Crystal record: Cd4MgHg3S4Se4 (P3m1)

This crystal was built from CdZnSSe (P3m1; itself made from CdS by substitution) by replacing Zn by Mg, then replacing 75% of the Mg by Hg in an ordered pattern.

How was it computed?
Structure relaxed by PBEsol in the program VASP. Relaxed separately: the machine-learned potential PET-OMat-S.

Computing times, on virtual CPUs of a shared server
Method | k-points | One run
PBEsol (VASP) | 4×4×4 | 2.7 min on 6 CPUs
PET-OMat-S | n/a | under 1 s on 1 CPU
One run is the wall time to compute the 16-atom cell from scratch, at fixed geometry with those k-points, plus any analysis of its bands, orbitals and charges, which differs between methods.

Spin-orbit coupling is left out of the properties listed below, though the crystal holds Hg. The formation energy's elemental references include the S8 molecule.

Where are the atoms?
The crystal is trigonal (P3m1). Its primitive cell in fractional coordinates:
a, b, c = 6.894, 8.423, 8.423 Å; α, β, γ = 60°, 90°, 90°
S 0.8811 0.9995 0.0011
S 0.8811 0.9995 0.4995
S 0.8715 0.5 0
S 0.8811 0.5011 0.4995
Hg 0.5108 0.9987 0.0025
Hg 0.5108 0.9987 0.4987
Hg 0.5108 0.5025 0.4987
Mg 0.5178 0.5 0
Se 0.3743 0.1768 0.1616
Se 0.3704 0.1667 0.6667
Se 0.3743 0.6616 0.1616
Se 0.3743 0.6616 0.6768
Cd 0.9904 0.168 0.166
Cd 0.9868 0.1667 0.6667
Cd 0.9904 0.666 0.166
Cd 0.9904 0.666 0.668

What does the calculation predict?
Property | PBEsol | PET-OMat-S
Band gap (eV) | 0.28 | n/a
Formation energy (eV/atom) | −0.520 | −0.537
Volume per atom (Å³) | 26.48 | 27.92
Bulk modulus (GPa) | n/a | 48

The PBEsol gap is so narrow that the bands may be crossed or inverted.

What is known of its stability?
At 0 K, PET-OMat-S finds no imaginary vibration at the zone centre.